Relaxed structures: GaGe2Sb

In GaGe2Sb, every Sb atom was replaced by P or Bi. Each began in the structure of GaGe2Sb, and the atoms and the lattice relaxed within its symmetry.

GaGe2Sb (I-42d), relaxed in N12 (VASP):
{"group": "I-42d", "cell": {"a": 5.912, "c": 11.885}, "sites": [["Ga", "4a", 0, 0, 0], ["Ge", "8d", 0.2225, 0.75, 0.125], ["Sb", "4b", 0, 0, 0.5]]}

GaGe2P (I-42d), relaxed in PBEsol (our DFT code):
{"group": "I-42d", "cell": {"a": 5.589, "c": 11.062}, "sites": [["Ga", "4a", 0, 0, 0], ["Ge", "8d", 0.2411, 0.75, 0.625], ["P", "4b", 0, 0, 0.5]]}

GaGe2P (I-42d), relaxed in N12 (VASP):
{"group": "I-42d", "cell": {"a": 5.584, "c": 11.046}, "sites": [["Ga", "4a", 0, 0, 0], ["Ge", "8d", 0.2391, 0.75, 0.625], ["P", "4b", 0, 0, 0.5]]}

GaGe2Bi (I-42d), relaxed in PBEsol (our DFT code):
{"group": "I-42d", "cell": {"a": 6.003, "c": 12.113}, "sites": [["Bi", "4b", 0, 0, 0.5], ["Ga", "4a", 0, 0, 0], ["Ge", "8d", 0.2083, 0.75, 0.125]]}

GaGe2Bi (I-42d), relaxed in N12 (VASP):
{"group": "I-42d", "cell": {"a": 6.03, "c": 12.166}, "sites": [["Bi", "4b", 0, 0, 0.5], ["Ga", "4a", 0, 0, 0], ["Ge", "8d", 0.2089, 0.75, 0.125]]}

GaGe2Bi (I-42d), held on the lattice of GaGe2Sb, relaxed in r2SCAN (our DFT code):
{"group": "I-42d", "cell": {"a": 5.917, "c": 11.894}, "sites": [["Bi", "4b", 0, 0, 0.5], ["Ga", "4a", 0, 0, 0], ["Ge", "8d", 0.2077, 0.75, 0.125]]}

GaGe2Bi (I-42d), held on the lattice of GaGe2Sb, relaxed in PBEsol (our DFT code):
{"group": "I-42d", "cell": {"a": 5.904, "c": 11.874}, "sites": [["Bi", "4b", 0, 0, 0.5], ["Ga", "4a", 0, 0, 0], ["Ge", "8d", 0.2074, 0.75, 0.125]]}

GaGe2Bi (I-42d), held on the lattice of GaGe2Sb, relaxed in N12 (VASP):
{"group": "I-42d", "cell": {"a": 5.912, "c": 11.886}, "sites": [["Bi", "4b", 0, 0, 0.5], ["Ga", "4a", 0, 0, 0], ["Ge", "8d", 0.2079, 0.75, 0.125]]}
